Relaxed structures: U2Ir2In

In U2Ir2In, a fraction x of the In atoms was replaced by Tl. Every composition used one cell of 10 atoms with 2 of these sites, and the atoms and the lattice relaxed.

U2Ir2In (P4/mbm), spin-polarized, relaxed in r2SCAN (doubtful):
{"group": "P4/mbm", "cell": {"a": 7.685, "c": 3.585}, "sites": [["In", "2a", 0, 0, 0], ["Ir", "4g", 0.1394, 0.6394, 0], ["U", "4h", 0.1653, 0.3347, 0.5]]}

U4Ir4TlIn (P4/m), spin-polarized, relaxed in r2SCAN (doubtful):
{"group": "P4/m", "cell": {"a": 7.75, "c": 3.549}, "sites": [["In", "1a", 0, 0, 0], ["Ir", "4j", 0.1336, 0.6412, 0], ["Tl", "1c", 0.5, 0.5, 0], ["U", "4k", 0.1632, 0.3324, 0.5]]}

U2Ir2Tl (P4/mbm), spin-polarized, relaxed in r2SCAN (doubtful):
{"group": "P4/mbm", "cell": {"a": 7.808, "c": 3.516}, "sites": [["Ir", "4g", 0.1359, 0.6359, 0], ["Tl", "2a", 0, 0, 0], ["U", "4h", 0.1648, 0.3352, 0.5]]}
